Relaxed structures: Sc4Ir3Ag

One point defect at a time was put into Sc4Ir3Ag: Sc vacancy (next to 3 Ag, 5 Ir and 6 Sc); Ir-on-Ag antisite; Ag-on-Ir antisite (14-fold site). The perfect cell has 32 atoms. Its lattice was held, and the atoms relaxed.

Sc4Ir3Ag (R-3m), relaxed in PBEsol:
{"group": "R-3m", "cell": {"a": 4.565, "c": 22.43}, "sites": [["Ag", "3b", 0, 0, 0.5], ["Ir", "3a", 0, 0, 0], ["Ir", "6c", 0, 0, 0.25], ["Sc", "6c", 0, 0, 0.122], ["Sc", "6c", 0, 0, 0.3728]]}

A neutral Sc vacancy (next to 3 Ag, 5 Ir and 6 Sc) in Sc4Ir3Ag (R-3m), 32-atom cell, relaxed in r2SCAN:
{"group": "R3m", "cell": {"a": 9.197, "c": 22.622}, "sites": [["Ag", "3a", 0, 0, 0.5003], ["Ag", "9b", 0.1108, 0.2216, 0.8449], ["Ir", "3a", 0, 0, 0.0034], ["Ir", "3a", 0, 0, 0.2502], ["Ir", "3a", 0, 0, 0.744], ["Ir", "9b", 0.0018, 0.5009, 0.9979], ["Ir", "9b", 0.0095, 0.5047, 0.251], ["Ir", "9b", 0.1669, 0.3338, 0.0813], ["Sc", "3a", 0, 0, 0.1238], ["Sc", "3a", 0, 0, 0.3694], ["Sc", "3a", 0, 0, 0.6251], ["Sc", "9b", 0.0005, 0.5003, 0.3749], ["Sc", "9b", 0.007, 0.5035, 0.6261], ["Sc", "9b", 0.0096, 0.5048, 0.1181], ["Sc", "9b", 0.0114, 0.5057, 0.8744]]}

A neutral Sc vacancy (next to 3 Ag, 5 Ir and 6 Sc) in Sc4Ir3Ag (R-3m), 32-atom cell, relaxed in PBEsol:
{"group": "R3m", "cell": {"a": 9.131, "c": 22.43}, "sites": [["Ag", "3a", 0, 0, 0.5003], ["Ag", "9b", 0.1104, 0.2209, 0.8448], ["Ir", "3a", 0, 0, 0.0031], ["Ir", "3a", 0, 0, 0.2506], ["Ir", "3a", 0, 0, 0.744], ["Ir", "9b", 0.0013, 0.5007, 0.9978], ["Ir", "9b", 0.0089, 0.5045, 0.2511], ["Ir", "9b", 0.1669, 0.3338, 0.0811], ["Sc", "3a", 0, 0, 0.124], ["Sc", "3a", 0, 0, 0.3696], ["Sc", "3a", 0, 0, 0.6249], ["Sc", "9b", 0.0006, 0.5003, 0.3751], ["Sc", "9b", 0.0069, 0.5034, 0.626], ["Sc", "9b", 0.0094, 0.5047, 0.1182], ["Sc", "9b", 0.0111, 0.5056, 0.8743]]}

A neutral Ir-on-Ag antisite in Sc4Ir3Ag (R-3m), 32-atom cell, relaxed in r2SCAN:
{"group": "R-3m", "cell": {"a": 9.197, "c": 22.622}, "sites": [["Ag", "9e", 0, 0.5, 0], ["Ir", "3a", 0, 0, 0], ["Ir", "3b", 0, 0, 0.5], ["Ir", "6c", 0, 0, 0.2507], ["Ir", "9d", 0, 0.5, 0.5], ["Ir", "18h", 0.0003, 0.5001, 0.7502], ["Sc", "6c", 0, 0, 0.1261], ["Sc", "6c", 0, 0, 0.3776], ["Sc", "18h", 0.0026, 0.5013, 0.873], ["Sc", "18h", 0.005, 0.5025, 0.6228]]}

A neutral Ir-on-Ag antisite in Sc4Ir3Ag (R-3m), 32-atom cell, relaxed in PBEsol:
{"group": "R-3m", "cell": {"a": 9.131, "c": 22.43}, "sites": [["Ag", "9d", 0, 0.5, 0.5], ["Ir", "3a", 0, 0, 0], ["Ir", "3b", 0, 0, 0.5], ["Ir", "6c", 0, 0, 0.2494], ["Ir", "9e", 0, 0.5, 0], ["Ir", "18h", 0.0003, 0.5002, 0.2502], ["Sc", "6c", 0, 0, 0.1225], ["Sc", "6c", 0, 0, 0.3739], ["Sc", "18h", 0.0024, 0.5012, 0.3731], ["Sc", "18h", 0.005, 0.5025, 0.123]]}

A neutral Ag-on-Ir antisite (14-fold site) in Sc4Ir3Ag (R-3m), 32-atom cell, relaxed in r2SCAN:
{"group": "R3m", "cell": {"a": 9.197, "c": 22.622}, "sites": [["Ag", "3a", 0, 0, 0.5018], ["Ag", "3a", 0, 0, 0.7508], ["Ag", "9b", 0.0009, 0.5004, 0.4996], ["Ir", "3a", 0, 0, 0.0005], ["Ir", "3a", 0, 0, 0.2498], ["Ir", "9b", 0.0001, 0.5, 0.2496], ["Ir", "9b", 0.0003, 0.5001, 0.7498], ["Ir", "9b", 0.167, 0.3341, 0.3336], ["Sc", "3a", 0, 0, 0.1228], ["Sc", "3a", 0, 0, 0.3721], ["Sc", "3a", 0, 0, 0.626], ["Sc", "3a", 0, 0, 0.882], ["Sc", "9b", 0.0018, 0.5009, 0.8782], ["Sc", "9b", 0.0103, 0.5052, 0.1224], ["Sc", "9b", 0.1678, 0.3356, 0.9602], ["Sc", "9b", 0.1696, 0.3391, 0.7047]]}

A neutral Ag-on-Ir antisite (14-fold site) in Sc4Ir3Ag (R-3m), 32-atom cell, relaxed in PBEsol:
{"group": "R3m", "cell": {"a": 9.131, "c": 22.43}, "sites": [["Ag", "3a", 0, 0, 0.5015], ["Ag", "3a", 0, 0, 0.7509], ["Ag", "9b", 0.0007, 0.5004, 0.4996], ["Ir", "3a", 0, 0, 0.0005], ["Ir", "3a", 0, 0, 0.2498], ["Ir", "9b", 0.0002, 0.5001, 0.2497], ["Ir", "9b", 0.0003, 0.5001, 0.7498], ["Ir", "9b", 0.1669, 0.3338, 0.3335], ["Sc", "3a", 0, 0, 0.1228], ["Sc", "3a", 0, 0, 0.3722], ["Sc", "3a", 0, 0, 0.6259], ["Sc", "3a", 0, 0, 0.8817], ["Sc", "9b", 0.0016, 0.5008, 0.8781], ["Sc", "9b", 0.0094, 0.5047, 0.1225], ["Sc", "9b", 0.1677, 0.3353, 0.9601], ["Sc", "9b", 0.1694, 0.3388, 0.7049]]}
